Relaxed structures: W

In pure W, one W atom in 32 (12-fold site) was replaced by Sc, Fe or Pd. All runs used one cell of 32 atoms, in which the atoms and the lattice relaxed.

W (Pm-3n), relaxed in r2SCAN+rVV10:
{"group": "Pm-3n", "cell": {"a": 5.042}, "sites": [["W", "2a", 0, 0, 0], ["W", "6d", 0, 0.25, 0.5]]}

Sc substituting for W (12-fold site) in W (Pm-3n), 1 in 32, relaxed in r2SCAN:
{"group": "Im-3", "cell": {"a": 10.127}, "sites": [["Sc", "2a", 0, 0, 0], ["W", "6b", 0, 0, 0.5], ["W", "8c", 0.25, 0.25, 0.25], ["W", "24g", 0, 0.1259, 0.2534], ["W", "24g", 0, 0.3755, 0.2504]]}

Sc substituting for W (12-fold site) in W (Pm-3n), 1 in 32, relaxed in PBEsol:
{"group": "Im-3", "cell": {"a": 10.083}, "sites": [["Sc", "2a", 0, 0, 0], ["W", "6b", 0, 0, 0.5], ["W", "8c", 0.25, 0.25, 0.25], ["W", "24g", 0, 0.1257, 0.2531], ["W", "24g", 0, 0.3754, 0.2504]]}

Sc substituting for W (12-fold site) in W (Pm-3n), 1 in 32, relaxed in r2SCAN+rVV10:
{"group": "Im-3", "cell": {"a": 10.102}, "sites": [["Sc", "2a", 0, 0, 0], ["W", "6b", 0, 0, 0.5], ["W", "8c", 0.25, 0.25, 0.25], ["W", "24g", 0, 0.1259, 0.2533], ["W", "24g", 0, 0.3755, 0.2504]]}

Fe substituting for W (12-fold site) in W (Pm-3n), 1 in 32, spin-polarized, relaxed in r2SCAN:
{"group": "Im-3", "cell": {"a": 10.077}, "sites": [["Fe", "2a", 0, 0, 0], ["W", "6b", 0, 0, 0.5], ["W", "8c", 0.25, 0.25, 0.25], ["W", "24g", 0, 0.1247, 0.2468], ["W", "24g", 0, 0.3752, 0.2503]]}

Fe substituting for W (12-fold site) in W (Pm-3n), 1 in 32, spin-polarized, relaxed in PBEsol:
{"group": "Im-3", "cell": {"a": 10.029}, "sites": [["Fe", "2a", 0, 0, 0], ["W", "6b", 0, 0, 0.5], ["W", "8c", 0.25, 0.25, 0.25], ["W", "24g", 0, 0.1246, 0.2461], ["W", "24g", 0, 0.3752, 0.2502]]}

Fe substituting for W (12-fold site) in W (Pm-3n), 1 in 32, spin-polarized, relaxed in r2SCAN+rVV10:
{"group": "Im-3", "cell": {"a": 10.052}, "sites": [["Fe", "2a", 0, 0, 0], ["W", "6b", 0, 0, 0.5], ["W", "8c", 0.25, 0.25, 0.25], ["W", "24g", 0, 0.1247, 0.2467], ["W", "24g", 0, 0.3752, 0.2503]]}

Pd substituting for W (12-fold site) in W (Pm-3n), 1 in 32, relaxed in r2SCAN:
{"group": "Im-3", "cell": {"a": 10.094}, "sites": [["Pd", "2a", 0, 0, 0], ["W", "6b", 0, 0, 0.5], ["W", "8c", 0.25, 0.25, 0.25], ["W", "24g", 0, 0.1255, 0.2503], ["W", "24g", 0, 0.3755, 0.2508]]}

Pd substituting for W (12-fold site) in W (Pm-3n), 1 in 32, relaxed in PBEsol:
{"group": "Im-3", "cell": {"a": 10.051}, "sites": [["Pd", "2a", 0, 0, 0], ["W", "6b", 0, 0, 0.5], ["W", "8c", 0.25, 0.25, 0.25], ["W", "24g", 0, 0.1255, 0.25], ["W", "24g", 0, 0.3754, 0.2508]]}

Pd substituting for W (12-fold site) in W (Pm-3n), 1 in 32, relaxed in r2SCAN+rVV10:
{"group": "Im-3", "cell": {"a": 10.069}, "sites": [["Pd", "2a", 0, 0, 0], ["W", "6b", 0, 0, 0.5], ["W", "8c", 0.25, 0.25, 0.25], ["W", "24g", 0, 0.1255, 0.2502], ["W", "24g", 0, 0.3754, 0.2507]]}
